Relaxed structures: MnGa4

In MnGa4, one Ga atom in 24 was replaced by Ti, V or Ru. All runs used one cell of 30 atoms, in which the atoms and the lattice relaxed.

Ti substituting for Ga in MnGa4 (R-3m), 1 in 24, spin-polarized, relaxed in PBEsol:
30
Lattice="-5.5088 5.5088 0 -0.031 -5.5397 -5.5365 -5.5303 -5.5303 5.4962" pbc="T T T"
Ga -1.341 -4.145 -4.135
Ga -4.145 -1.341 -4.135
Mn -2.808 -2.808 -2.779
Ga -4.178 1.331 -1.484
Ga -4.158 -6.961 -1.356
Ga -6.904 -6.904 -1.39
Ga -9.668 -4.159 -1.352
Ga -6.961 -4.158 -1.356
Ga -4.166 -4.166 -1.408
Ga -6.915 -1.406 -1.403
Ga -4.164 -1.374 -1.434
Ga -1.419 -1.419 -1.41
Ga -6.883 1.345 -1.434
Mn -0.054 -0.054 -0.053
Mn -5.516 -5.516 -0.02
Mn -5.54 -0.031 0.003
Ga -6.927 -6.927 1.349
Ti -9.672 -4.164 1.33
Ga -6.966 -4.175 1.348
Ga -9.684 -1.457 1.348
Ga -1.395 -1.395 1.346
Ga -4.096 1.413 1.274
Ga -4.187 -4.187 1.442
Ga -6.897 -1.388 1.388
Ga -4.145 -1.387 1.371
Ga -6.896 1.363 1.371
Mn -2.752 -2.752 2.731
Mn -8.236 -2.727 2.787
Ga -6.918 -4.156 4.122
Ga -9.665 -1.409 4.122

Ti substituting for Ga in MnGa4 (R-3m), 1 in 24, spin-polarized, relaxed in r2SCAN (doubtful):
30
Lattice="-5.5601 5.5601 0 -0.0587 -5.6188 -5.6209 -5.5866 -5.5866 5.5298" pbc="T T T"
Ga -1.447 -4.251 -4.246
Ga -4.251 -1.447 -4.246
Mn -2.845 -2.845 -2.844
Ga -6.995 -6.995 -1.452
Ga -6.998 -1.438 -1.452
Ga -4.212 -1.394 -1.482
Ga -6.955 1.348 -1.482
Ga -4.216 -7.043 -1.411
Ga -9.816 -4.256 -1.438
Ga -7.043 -4.216 -1.411
Ga -4.216 -4.216 -1.442
Ga -1.449 -1.449 -1.435
Ga -4.177 1.384 -1.43
Mn -0.069 -0.069 -0.061
Mn -5.595 -5.595 -0.04
Mn -5.59 -0.03 -0.039
Ga -7.017 -7.017 1.318
Ti -9.793 -4.232 1.347
Ga -4.156 1.404 1.313
Ga -7.015 -4.196 1.352
Ga -4.229 -4.229 1.42
Ga -9.756 -1.455 1.352
Ga -6.959 -1.399 1.381
Ga -4.191 -1.409 1.366
Ga -1.423 -1.423 1.358
Ga -6.97 1.369 1.366
Mn -2.793 -2.793 2.763
Mn -8.308 -2.748 2.802
Ga -6.981 -4.204 4.131
Ga -9.764 -1.421 4.131

V substituting for Ga in MnGa4 (R-3m), 1 in 24, spin-polarized, relaxed in PBEsol:
30
Lattice="-5.5199 5.5199 0 0.0108 -5.5091 -5.4982 -5.5152 -5.5152 5.5152" pbc="T T T"
Ga -1.186 -4.052 -4.039
Ga -4.052 -1.186 -4.039
Mn -2.775 -2.775 -2.736
Ga -4.23 1.289 -1.568
Ga -4.117 -6.888 -1.354
Ga -6.888 -4.117 -1.354
Ga -4.134 -4.134 -1.373
Ga -1.383 -4.144 -1.372
Ga -6.89 -1.37 -1.368
Ga -4.144 -1.383 -1.372
Ga -1.391 -1.391 -1.391
Ga -6.87 -6.87 -1.345
Ga -9.565 -4.045 -1.196
Mn -5.488 -5.488 0.002
Mn -5.534 -0.014 0.035
Mn -0.023 -0.023 -0.04
Ga -4.208 -7.061 1.317
Ga -7.061 -4.208 1.317
Ga -1.371 -1.371 1.344
Ga -4.074 1.446 1.256
Ga -6.889 -6.889 1.39
V -9.644 -4.124 1.381
Ga -6.9 -1.38 1.419
Ga -4.136 -1.373 1.384
Ga -6.893 1.384 1.384
Ga -4.192 -4.192 1.494
Mn -2.738 -2.738 2.728
Mn -8.248 -2.728 2.801
Ga -6.9 -4.133 4.145
Ga -9.653 -1.38 4.145

V substituting for Ga in MnGa4 (R-3m), 1 in 24, spin-polarized, relaxed in r2SCAN (doubtful):
30
Lattice="-5.5618 5.5618 0 -0.0388 -5.6006 -5.6019 -5.5813 -5.5813 5.5437" pbc="T T T"
Ga -1.387 -4.208 -4.205
Ga -4.208 -1.387 -4.205
Mn -2.827 -2.827 -2.821
Ga -6.978 -6.978 -1.435
Ga -4.206 -7.002 -1.42
Ga -9.77 -4.209 -1.369
Ga -7.002 -4.206 -1.42
Ga -4.204 -4.204 -1.421
Ga -1.407 -4.201 -1.441
Ga -6.99 -1.428 -1.424
Ga -4.201 -1.407 -1.441
Ga -1.426 -1.426 -1.428
Ga -4.188 1.374 -1.443
Mn -5.588 -5.588 -0.022
Mn -0.05 -0.05 -0.044
Mn -5.58 -0.018 -0.03
Ga -7.002 -7.002 1.343
Ga -7.025 -4.201 1.348
Ga -9.763 -1.463 1.348
Ga -4.155 1.406 1.328
V -9.773 -4.211 1.38
Ga -4.222 -4.222 1.431
Ga -6.958 -1.396 1.385
Ga -4.19 -1.405 1.378
Ga -1.414 -1.414 1.361
Ga -6.966 1.371 1.378
Mn -8.333 -2.771 2.787
Mn -2.79 -2.79 2.768
Ga -6.97 -4.201 4.145
Ga -9.763 -1.408 4.145

Ru substituting for Ga in MnGa4 (R-3m), 1 in 24, spin-polarized, relaxed in PBEsol:
30
Lattice="-5.5024 5.5024 0 -0.0236 -5.526 -5.5225 -5.519 -5.519 5.492" pbc="T T T"
Ga -1.172 -4.09 -4.066
Ga -4.09 -1.172 -4.066
Mn -2.789 -2.789 -2.775
Ga -4.225 1.278 -1.571
Ga -6.905 -6.905 -1.379
Ga -4.153 -6.88 -1.421
Ga -6.88 -4.153 -1.421
Ga -4.153 -4.153 -1.403
Ga -1.427 -4.152 -1.374
Ga -6.904 -1.402 -1.394
Ga -4.152 -1.427 -1.374
Ga -1.403 -1.403 -1.418
Ga -9.583 -4.081 -1.163
Mn -0.059 -0.059 -0.066
Mn -5.511 -5.511 -0.022
Mn -5.528 -0.025 0.004
Ga -4.218 -7.075 1.275
Ga -6.915 -6.915 1.345
Ga -7.075 -4.218 1.275
Ga -1.39 -1.39 1.338
Ga -4.069 1.434 1.256
Ru -9.619 -4.116 1.391
Ga -6.889 -1.387 1.404
Ga -4.136 -1.389 1.364
Ga -6.891 1.367 1.364
Ga -4.207 -4.207 1.483
Mn -2.759 -2.759 2.734
Mn -8.242 -2.74 2.771
Ga -6.899 -4.142 4.113
Ga -9.644 -1.397 4.113
